Computed properties of Au2AgSn (Amm2)

The starting structure is that of Au3Sn (P6_3/mmc), with 1/3 of the Au replaced by Ag in one ordered arrangement.

Method
PBEsol: plane-wave DFT (VASP), gave the structure
MACE-MPA-0: machine-learned potential, relaxed for itself

Computing times, on virtual CPUs of a shared server
Method | k-points | Work | Runs | Total CPU time
PBEsol (VASP) | 9×8×8 | 5 cells of 8 atoms, relaxed | 40 | 3 h
r2SCAN+D3(BJ) (VASP) | 9×8×8 | 2 cells of 8 atoms, relaxed | 17 | 2.8 h
MACE-MPA-0 | n/a | 5 cells of 8 atoms, relaxed, some with phonons and elastic constants | 93 | 1.1 min
This crystal was computed as one of a series. A total includes any relaxation, mostly from another method's geometry, and further runs for band edges, spin states, other properties or references, whose cells and meshes can differ.

The density of states is a broadened average over interpolated bands, and can be 20% or more from the value at the Fermi level itself. The k-mesh alone can make changes of about 3% in the density of states, so its trend here is hardly resolved.

Structure
The crystal is orthorhombic (Amm2). Its primitive cell in JSON:
{"lattice_angstrom": [[0.0, 4.7316, 0.0], [5.2111, 0.0, 2.9833], [5.2111, 0.0, -2.9833]], "species": ["Ag", "Ag", "Sn", "Sn", "Au", "Au", "Au", "Au"], "fractional": [[0.5, 0.1637, 0.6768], [0.5, 0.6768, 0.1637], [0.0, 0.3297, 0.3297], [0.5, 0.6681, 0.6681], [0.5, 0.1708, 0.1708], [0.0, 0.8351, 0.8351], [0.0, 0.8314, 0.3243], [0.0, 0.3243, 0.8314]]}

Properties
Property | Method and value
Formation energy (eV/atom) | PBEsol gives −0.077, MACE-MPA-0 gives −0.065
Volume per atom (Å³) | PBEsol gives 18.39, MACE-MPA-0 gives 19.64
Bulk modulus (GPa) | MACE-MPA-0 gives 80
Density of states at E_F (states/eV per atom) | PBEsol gives 0.29
Highest phonon at Γ (cm⁻¹) | MACE-MPA-0 gives 124

It has no band gap in PBEsol. Local-orbital PBEsol in the program SIESTA disagrees on the highest TO phonon at Γ, giving 163 cm⁻¹.

Stability
At 0 K, local-orbital PBEsol in the program SIESTA finds no imaginary vibration at the zone centre.